Relaxed structures: Mn3PtN

In Mn3PtN, every Mn atom was replaced by Cr or Co. Each began in the structure of Mn3PtN, and the atoms and the lattice relaxed within its symmetry.

Mn3PtN (P-4m2), spin-polarized, relaxed in LDA (our DFT code):
{"group": "P-4m2", "cell": {"a": 3.769, "c": 3.725}, "sites": [["Mn", "1b", 0.5, 0.5, 0], ["Mn", "2g", 0, 0.5, 0.4761], ["N", "1c", 0.5, 0.5, 0.5], ["Pt", "1a", 0, 0, 0]]}

Cr3PtN (P-4m2), spin-polarized, relaxed in PBEsol (VASP):
{"group": "P-4m2", "cell": {"a": 3.795, "c": 3.839}, "sites": [["Cr", "1b", 0.5, 0.5, 0], ["Cr", "2g", 0, 0.5, 0.4714], ["N", "1c", 0.5, 0.5, 0.5], ["Pt", "1a", 0, 0, 0]]}

Cr3PtN (P-4m2), spin-polarized, relaxed in r2SCAN (our DFT code):
{"group": "P-4m2", "cell": {"a": 3.927, "c": 4.014}, "sites": [["Cr", "1b", 0.5, 0.5, 0], ["Cr", "2g", 0, 0.5, 0.4733], ["N", "1c", 0.5, 0.5, 0.5], ["Pt", "1a", 0, 0, 0]]}

Co3PtN (P-4m2), spin-polarized, not the ground state, relaxed in r2SCAN (our DFT code) (doubtful: the result may have an error that comes from the set-up or the analysis):
{"group": "P-4m2", "cell": {"a": 3.803, "c": 3.795}, "sites": [["Co", "1b", 0.5, 0.5, 0], ["Co", "2g", 0, 0.5, 0.5312], ["N", "1c", 0.5, 0.5, 0.5], ["Pt", "1a", 0, 0, 0]]}
